Lu5Fe2In4 (Pbam)

The starting structure is that of Hf5Rh2In4 (Pbam), with Rh replaced by Fe, and Hf replaced by Lu.

Method
VASP relaxed the atoms and the lattice in PBE, with PBE PAW potentials (Fe_pv, In_d, Lu_3), a 520 eV cutoff, Gaussian smearing of 0.1 eV and 4×2×8 k-points along the computed cell's own vectors. The spins are collinear and spin–orbit coupling is left out, so no moment has an orbital part. An atom's moment is the part within a sphere round it, so the atoms' moments needn't add up to the cell's. In a test, such moments on V to Ni lay typically 0.2 to 0.4 μB from measured ordered moments. In a test, a search of spin orders like the one below ended with antiparallel spins for three in four known antiferromagnets, and with parallel ones for seven in eight ferromagnets.

Computing times, on virtual CPUs of a shared Intel Xeon server
Method | k-points | Work | Runs | Total CPU time
PBE (VASP) | 4×2×8 | 1 cell of 22 atoms, relaxed | 5 | 28 h
A total includes any relaxation, mostly from another method's geometry, and further runs for band edges, spin states, other properties or references, whose cells and meshes can differ.

The PBE formation energy is against the pure elements, each relaxed by the same method, and has no fitted corrections. In a test on known compounds, such values lay typically 0.05 eV per atom from measured enthalpies, and over 0.18 in one case of ten. It doesn't show whether the crystal is stable against other compounds.

Structure
The crystal is orthorhombic, Pbam (No. 55), with a = 7.748 Å, b = 17.796 Å, c = 3.583 Å. These and the sites are of the conventional cell, and the computed one has 22 atoms.

Element | Site | Position | Spin moment in PBE (μB)
Fe | 4h | 0.0295, 0.3029, 1/2 | 1.65
In | 4h | 0.2967, 0.0684, 1/2 | 0.00
In | 4h | 0.4251, 0.3475, 1/2 | −0.01
Lu | 4g | 0.2475, 0.2199, 0 | −0.17
Lu | 4g | 0.1183, 0.4112, 0 | −0.16
Lu | 2a | 0, 0, 0 | −0.03

Results
Property | Method and value
Net spin moment of the 22-atom cell | PBE gives 4.83 μB
Formation energy | PBE gives −0.300 eV/atom
Volume | PBE gives 22.46 Å³ per atom

In PBE the state given has parallel spins, and no gap or one of under 0.1 eV. Its spins started with sizes of 3 μB on Fe. The crystal was first relaxed from a start with parallel spins, and two other patterns of signs were then tried at that geometry. The first state is the one given. The nearest other had antiparallel spins that cancel, and lay 3 meV per atom of Fe above it. So small a difference leaves the true order open. The relaxation kept the symmetry of the atoms and their starting spins. Any distortions of under 0.02 Å were then averaged out.